Relaxed structures: CoNi2AuN

In CoNi2AuN, one N atom in 6 was replaced by C or O. All runs used one cell of 30 atoms, in which the atoms and the lattice relaxed.

CoNi2AuN (P2/m), spin-polarized, relaxed in PBEsol:
{"group": "P2/m", "cell": {"a": 3.726, "b": 3.809, "c": 3.809, "beta": 90.01}, "sites": [["Au", "1f", 0, 0.5, 0.5], ["Co", "1a", 0, 0, 0], ["N", "1d", 0.5, 0, 0], ["Ni", "1e", 0.5, 0.5, 0], ["Ni", "1g", 0.5, 0, 0.5]]}

CoNi2AuN (started in P2/m), spin-polarized, relaxed in r2SCAN (doubtful):
{"group": "P4/mmm", "cell": {"a": 3.852, "c": 3.752}, "sites": [["Au", "1c", 0.5, 0.5, 0], ["Co", "1a", 0, 0, 0], ["N", "1b", 0, 0, 0.5], ["Ni", "2e", 0, 0.5, 0.5]]}

C substituting for N in CoNi2AuN (P2/m), 1 in 6, spin-polarized, relaxed in PBEsol:
{"group": "C2/m", "cell": {"a": 10.661, "b": 7.616, "c": 8.379, "beta": 107.39}, "sites": [["Au", "4f", 0.25, 0.25, 0.5], ["Au", "8j", 0.083, 0.2504, 0.8335], ["C", "2c", 0, 0, 0.5], ["Co", "4i", 0.0836, 0.5, 0.3344], ["Co", "4i", 0.0836, 0, 0.3326], ["Co", "4i", 0.2499, 0, 0.9981], ["N", "2d", 0, 0.5, 0.5], ["N", "4i", 0.165, 0.5, 0.1667], ["N", "4i", 0.1678, 0, 0.1643], ["Ni", "2a", 0, 0, 0], ["Ni", "2b", 0, 0.5, 0], ["Ni", "4h", 0, 0.2487, 0.5], ["Ni", "4i", 0.1655, 0, 0.6659], ["Ni", "4i", 0.1667, 0.5, 0.6668], ["Ni", "8j", 0.1673, 0.2498, 0.1673]]}

C substituting for N in CoNi2AuN (P2/m), 1 in 6, spin-polarized, relaxed in r2SCAN (doubtful):
{"group": "C2/m", "cell": {"a": 10.767, "b": 7.697, "c": 8.454, "beta": 107.27}, "sites": [["Au", "4f", 0.25, 0.25, 0.5], ["Au", "8j", 0.0827, 0.2499, 0.8335], ["C", "2c", 0, 0, 0.5], ["Co", "4i", 0.0836, 0.5, 0.3345], ["Co", "4i", 0.0841, 0, 0.3328], ["Co", "4i", 0.2493, 0.5, 0.0018], ["N", "2d", 0, 0.5, 0.5], ["N", "4i", 0.1647, 0.5, 0.1662], ["N", "4i", 0.1681, 0, 0.1641], ["Ni", "2a", 0, 0, 0], ["Ni", "2b", 0, 0.5, 0], ["Ni", "4h", 0, 0.2476, 0.5], ["Ni", "4i", 0.1651, 0, 0.6651], ["Ni", "4i", 0.1662, 0.5, 0.6675], ["Ni", "8j", 0.1677, 0.2497, 0.1668]]}

O substituting for N in CoNi2AuN (P2/m), 1 in 6, spin-polarized, relaxed in PBEsol:
{"group": "C2/m", "cell": {"a": 10.674, "b": 7.634, "c": 8.378, "beta": 107.21}, "sites": [["Au", "4f", 0.25, 0.25, 0.5], ["Au", "8j", 0.0837, 0.2479, 0.8318], ["Co", "4i", 0.082, 0.5, 0.3312], ["Co", "4i", 0.0861, 0, 0.3296], ["Co", "4i", 0.2483, 0.5, 0.9979], ["N", "2d", 0, 0.5, 0.5], ["N", "4i", 0.1666, 0, 0.1666], ["N", "4i", 0.1666, 0.5, 0.1661], ["Ni", "2a", 0, 0, 0], ["Ni", "2b", 0, 0.5, 0], ["Ni", "4h", 0, 0.2574, 0.5], ["Ni", "4i", 0.1664, 0.5, 0.6668], ["Ni", "4i", 0.173, 0, 0.6713], ["Ni", "8j", 0.1654, 0.2503, 0.165], ["O", "2c", 0, 0, 0.5]]}

O substituting for N in CoNi2AuN (P2/m), 1 in 6, spin-polarized, relaxed in r2SCAN:
{"group": "C2/m", "cell": {"a": 10.779, "b": 7.718, "c": 8.446, "beta": 107.0}, "sites": [["Au", "4f", 0.25, 0.25, 0.5], ["Au", "8j", 0.0839, 0.2478, 0.8319], ["Co", "4i", 0.0817, 0.5, 0.3309], ["Co", "4i", 0.0862, 0, 0.3303], ["Co", "4i", 0.2477, 0.5, 0.9972], ["N", "2d", 0, 0.5, 0.5], ["N", "4i", 0.1666, 0, 0.1661], ["N", "4i", 0.1667, 0.5, 0.166], ["Ni", "2a", 0, 0, 0], ["Ni", "2b", 0, 0.5, 0], ["Ni", "4h", 0, 0.2577, 0.5], ["Ni", "4i", 0.167, 0.5, 0.6661], ["Ni", "4i", 0.1731, 0, 0.6716], ["Ni", "8j", 0.1654, 0.25, 0.1658], ["O", "2c", 0, 0, 0.5]]}
